Relaxed structures: Cu2O

One point defect at a time was put into strained Cu2O: O vacancy; Cu vacancy. The perfect cell has 24 atoms. Its lattice was held, and the atoms relaxed.

A neutral O vacancy in Cu2O (P42/nnm), under +0.8% of biaxial strain in the (001) plane, 24-atom cell, relaxed in PBEsol (VASP):
{"group": "I-42m", "cell": {"a": 8.565, "c": 8.283}, "sites": [["Cu", "8i", 0.1018, 0.1018, 0.6052], ["Cu", "8i", 0.1288, 0.1288, 0.1257], ["Cu", "16j", 0.123, 0.37, 0.87], ["O", "2a", 0, 0, 0], ["O", "4c", 0, 0.5, 0], ["O", "8i", 0.2364, 0.2364, 0.7362]]}

A neutral Cu vacancy in Cu2O (P42/nnm), under +0.8% of biaxial strain in the (001) plane, 24-atom cell, relaxed in PBEsol (VASP):
{"group": "C2/m", "cell": {"a": 8.283, "b": 12.113, "c": 7.337, "beta": 124.36}, "sites": [["Cu", "2d", 0, 0.5, 0.5], ["Cu", "4e", 0.25, 0.25, 0], ["Cu", "4h", 0, 0.258, 0.5], ["Cu", "4i", 0.2434, 0, 0.9883], ["Cu", "8j", 0.1156, 0.3716, 0.2432], ["Cu", "8j", 0.1199, 0.1205, 0.2544], ["O", "4i", 0.0025, 0, 0.7315], ["O", "4i", 0.0049, 0.5, 0.7563], ["O", "8j", 0.2465, 0.2461, 0.2508]]}
